Relaxed structures: MgZn2O3

One point defect at a time was put into MgZn2O3: O vacancy (site 2 of 4); Zn vacancy (site 2 of 2). The perfect cell has 24 atoms. Its lattice was held, and the atoms relaxed.

A neutral O vacancy (site 2 of 4) in MgZn2O3 (C2/m), 24-atom cell, relaxed in PBEsol (GPAW):
23
Lattice="-3.0087 -1.7315 4.9068 -3.0087 1.7315 -4.9068 -1.5044 -7.803 0.0006" pbc="T T T"
O -4.516 -6.055 -4.89
Zn -4.392 -2.514 -3.601
Zn -3.009 -0.245 -3.545
O -4.504 -4.348 -2.485
Zn -4.503 -6.06 -1.22
Zn -3.011 -3.528 -1.225
Mg -4.583 -0.807 -1.181
Mg -1.437 -0.814 -1.176
O -4.48 -2.559 -0.114
O -1.543 -2.574 -0.129
O -6.013 -5.228 -0.034
O -3.017 -5.183 0.046
O -3.009 -0.015 -0.036
Mg -6.03 -6.962 1.22
Mg -2.997 -6.934 1.225
Zn -3.004 -1.738 1.192
Zn -4.609 -4.26 1.289
O -4.523 -6.104 2.41
O -4.518 -0.883 2.45
O -1.501 -0.887 2.432
O -3.012 -3.428 2.45
Zn -3.009 -5.218 3.648
Zn -4.528 -7.778 3.705

A neutral Zn vacancy (site 2 of 2) in MgZn2O3 (C2/m), 24-atom cell, spin-polarized, relaxed in PBEsol (GPAW):
23
Lattice="-3.0087 -1.7315 4.9068 -3.0087 1.7315 -4.9068 -1.5044 -7.803 0.0006" pbc="T T T"
O -4.511 -6.062 -4.899
Zn -4.505 -2.557 -3.663
Zn -3.007 0.052 -3.61
O -4.519 -4.236 -2.524
O -2.996 -1.707 -2.429
Zn -5.984 -3.555 -1.238
Zn -3.053 -3.573 -1.243
Mg -4.487 -0.807 -1.217
Mg -1.528 -0.814 -1.222
O -4.53 -2.6 -0.012
O -1.485 -2.586 -0.021
O -6.095 -5.155 0.064
O -2.929 -5.149 0.068
O -3.009 -0.103 0.064
Mg -6.013 -6.948 1.222
Mg -3.013 -6.948 1.222
Zn -4.519 -4.369 1.176
Zn -3.012 -1.753 1.211
O -4.512 -6.086 2.436
O -4.435 -0.913 2.39
O -1.581 -0.918 2.39
O -3.019 -3.442 2.468
Zn -4.511 -7.803 3.686
